Cs2PbSbH (P21/m)

The starting structure is a calculated one from the Alexandria database (agm005002020).

Method
We optimised the atoms and lattice with plane-wave r2SCAN in our DFT code, keeping the symmetry. We then ran the hybrid HSE06 (VASP) on the result. For comparison we relaxed it with PBEsol (our DFT code) and the machine-learned potential PET-MAD-S 1.6.

Computing times, on virtual CPUs of a shared AMD EPYC server
Method | k-points | One run
r2SCAN (our DFT code) | 4×6×3 | 91 s on 1 CPU
r2SCAN (VASP) | 4×6×3 | not given
PBEsol (our DFT code) | 4×6×3 | 50 s on 1 CPU
rMS-RPBEl (VASP) | 4×6×3 | not given
r2SCAN+rVV10 (our DFT code) | 4×6×3 | 45 s on 1 CPU
HISS (our DFT code) | 2×3×2 | 74 s on 1 CPU
HSE06 (VASP) | 2×3×2 | not given
PET-MAD-S 1.6 | n/a | under 1 s on 1 CPU
One run is the wall time to compute the 10-atom cell from scratch, at fixed geometry with those k-points, plus any analysis of its bands, orbitals and charges, which differs between methods.

Spin-orbit coupling is left out of the properties listed below, though the crystal holds Pb and Sb.

Properties
Property | Method and value
Band gap (eV) | r2SCAN gives 0.52, HSE06 gives 0.72, PBEsol gives 0.26
Formation energy (eV/atom) | r2SCAN gives −0.429, PBEsol gives −0.308, PET-MAD-S 1.6 gives −0.440
Volume per atom (Å³) | r2SCAN gives 40.32, PBEsol gives 38.34, PET-MAD-S 1.6 gives 40.05
Bulk modulus (GPa) | PBEsol gives 14, PET-MAD-S 1.6 gives 14
Harmonic-mean electron mass (m_e) | r2SCAN gives 0.189
Harmonic-mean hole mass (m_e) | r2SCAN gives 0.64
Shear modulus (GPa) | PBEsol gives 6, PET-MAD-S 1.6 gives 8

In r2SCAN the gap is direct.

Stability
At 0 K, PBEsol finds no imaginary vibration at the zone centre.

Structure
The crystal is monoclinic (P21/m). Its primitive cell in fractional coordinates:
a, b, c = 7.618, 4.701, 11.453 Å; α, β, γ = 90°, 100.57°, 90°
H 0.4404 0.75 0.2055
H 0.5596 0.25 0.7945
Sb 0.1662 0.75 0.7843
Sb 0.8338 0.25 0.2157
Cs 0.1927 0.75 0.4042
Cs 0.8073 0.25 0.5958
Cs 0.7094 0.75 0.9402
Cs 0.2906 0.25 0.0598
Pb 0.6635 0.75 0.3174
Pb 0.3365 0.25 0.6826